Relaxed structures: LaAuS2

In LaAuS2, one La atom in 9 was replaced by Sr, Pr or Hf. All runs used one cell of 36 atoms, in which the atoms and the lattice relaxed.

Sr substituting for La in LaAuS2 (C2/m), 1 in 9, relaxed in r2SCAN (VASP):
{"group": "C2/m", "cell": {"a": 13.189, "b": 13.843, "c": 12.182, "beta": 113.21}, "sites": [["Au", "2d", 0, 0.5, 0.5], ["Au", "4h", 0, 0.1668, 0.5], ["Au", "4i", 0.1661, 0, 0.8281], ["Au", "8j", 0.1648, 0.3296, 0.8316], ["La", "4g", 0, 0.3331, 0], ["La", "4i", 0.1701, 0.5, 0.3334], ["La", "8j", 0.166, 0.166, 0.3319], ["S", "4i", 0.0219, 0, 0.2582], ["S", "4i", 0.1454, 0.5, 0.0834], ["S", "4i", 0.1886, 0.5, 0.5815], ["S", "8j", 0.0237, 0.3345, 0.2507], ["S", "8j", 0.1471, 0.1715, 0.0861], ["S", "8j", 0.1885, 0.1677, 0.5818], ["Sr", "2a", 0, 0, 0]]}

Sr substituting for La in LaAuS2 (C2/m), 1 in 9, relaxed in PBEsol (our DFT code):
{"group": "C2/m", "cell": {"a": 12.864, "b": 13.833, "c": 11.835, "beta": 111.87}, "sites": [["Au", "2d", 0, 0.5, 0.5], ["Au", "4h", 0, 0.1661, 0.5], ["Au", "4i", 0.1663, 0, 0.8272], ["Au", "8j", 0.165, 0.3293, 0.832], ["La", "4g", 0, 0.3337, 0], ["La", "4i", 0.1696, 0.5, 0.3338], ["La", "8j", 0.1658, 0.1662, 0.3316], ["S", "4i", 0.0233, 0, 0.2632], ["S", "4i", 0.1438, 0.5, 0.0793], ["S", "4i", 0.1904, 0.5, 0.5871], ["S", "8j", 0.0252, 0.3344, 0.2555], ["S", "8j", 0.145, 0.1714, 0.0805], ["S", "8j", 0.1903, 0.1676, 0.5865], ["Sr", "2a", 0, 0, 0]]}

Pr substituting for La in LaAuS2 (C2/m), 1 in 9, relaxed in r2SCAN (VASP):
{"group": "C2/m", "cell": {"a": 13.275, "b": 13.775, "c": 12.211, "beta": 114.0}, "sites": [["Au", "2d", 0, 0.5, 0.5], ["Au", "4h", 0, 0.1671, 0.5], ["Au", "4i", 0.1676, 0, 0.835], ["Au", "8j", 0.1667, 0.3344, 0.834], ["La", "4g", 0, 0.3326, 0], ["La", "4i", 0.1672, 0.5, 0.3328], ["La", "8j", 0.1664, 0.1663, 0.3328], ["Pr", "2a", 0, 0, 0], ["S", "4i", 0.021, 0, 0.2464], ["S", "4i", 0.1439, 0.5, 0.0843], ["S", "4i", 0.1886, 0.5, 0.5812], ["S", "8j", 0.022, 0.3332, 0.2482], ["S", "8j", 0.1446, 0.1652, 0.0841], ["S", "8j", 0.1886, 0.167, 0.5814]]}

Pr substituting for La in LaAuS2 (C2/m), 1 in 9, relaxed in PBEsol (our DFT code) (doubtful: a missing or small moment may come from starting with too little spin, or none):
{"group": "C2/m", "cell": {"a": 12.906, "b": 13.699, "c": 11.771, "beta": 111.98}, "sites": [["Au", "2d", 0, 0.5, 0.5], ["Au", "4h", 0, 0.1671, 0.5], ["Au", "4i", 0.1685, 0, 0.8383], ["Au", "8j", 0.1682, 0.3368, 0.8349], ["La", "4g", 0, 0.3314, 0], ["La", "4i", 0.1665, 0.5, 0.3324], ["La", "8j", 0.166, 0.166, 0.3327], ["Pr", "2a", 0, 0, 0], ["S", "4i", 0.0217, 0, 0.2477], ["S", "4i", 0.1413, 0.5, 0.0772], ["S", "4i", 0.1901, 0.5, 0.5878], ["S", "8j", 0.0222, 0.3328, 0.2542], ["S", "8j", 0.1414, 0.1619, 0.0765], ["S", "8j", 0.1902, 0.1669, 0.5882]]}

Hf substituting for La in LaAuS2 (C2/m), 1 in 9, relaxed in r2SCAN (VASP):
{"group": "C2/m", "cell": {"a": 13.358, "b": 13.352, "c": 12.036, "beta": 113.92}, "sites": [["Au", "2d", 0, 0.5, 0.5], ["Au", "4h", 0, 0.1691, 0.5], ["Au", "4i", 0.176, 0, 0.8412], ["Au", "8j", 0.1725, 0.3515, 0.8405], ["Hf", "2a", 0, 0, 0], ["La", "4g", 0, 0.3251, 0], ["La", "4i", 0.1641, 0.5, 0.3306], ["La", "8j", 0.1635, 0.1648, 0.3299], ["S", "4i", 0.0104, 0, 0.2209], ["S", "4i", 0.1378, 0.5, 0.0809], ["S", "4i", 0.1875, 0.5, 0.5836], ["S", "8j", 0.0154, 0.3312, 0.2472], ["S", "8j", 0.1385, 0.1458, 0.0737], ["S", "8j", 0.1876, 0.168, 0.5821]]}

Hf substituting for La in LaAuS2 (C2/m), 1 in 9, relaxed in PBEsol (our DFT code):
{"group": "C2/m", "cell": {"a": 12.984, "b": 13.316, "c": 11.587, "beta": 111.64}, "sites": [["Au", "2d", 0, 0.5, 0.5], ["Au", "4h", 0, 0.1728, 0.5], ["Au", "4i", 0.1767, 0, 0.8442], ["Au", "8j", 0.1711, 0.355, 0.8394], ["Hf", "2a", 0, 0, 0], ["La", "4g", 0, 0.3241, 0], ["La", "4i", 0.1662, 0.5, 0.3298], ["La", "8j", 0.1635, 0.1648, 0.33], ["S", "4i", 0.0122, 0, 0.2289], ["S", "4i", 0.1354, 0.5, 0.0716], ["S", "4i", 0.1884, 0.5, 0.5898], ["S", "8j", 0.0173, 0.332, 0.2546], ["S", "8j", 0.1388, 0.1461, 0.0678], ["S", "8j", 0.1886, 0.1688, 0.5888]]}

Hf substituting for La in LaAuS2 (C2/m), 1 in 9, relaxed in r2SCAN+D3(BJ) (our DFT code):
{"group": "C2/m", "cell": {"a": 13.211, "b": 13.261, "c": 11.744, "beta": 112.33}, "sites": [["Au", "2d", 0, 0.5, 0.5], ["Au", "4h", 0, 0.1699, 0.5], ["Au", "4i", 0.176, 0, 0.8414], ["Au", "8j", 0.1723, 0.3523, 0.8406], ["Hf", "2a", 0, 0, 0], ["La", "4g", 0, 0.3248, 0], ["La", "4i", 0.1645, 0.5, 0.3307], ["La", "8j", 0.1636, 0.1651, 0.33], ["S", "4i", 0.0109, 0, 0.2265], ["S", "4i", 0.1377, 0.5, 0.0758], ["S", "4i", 0.1872, 0.5, 0.5891], ["S", "8j", 0.015, 0.3314, 0.2525], ["S", "8j", 0.1391, 0.1462, 0.0691], ["S", "8j", 0.1871, 0.1681, 0.5872]]}
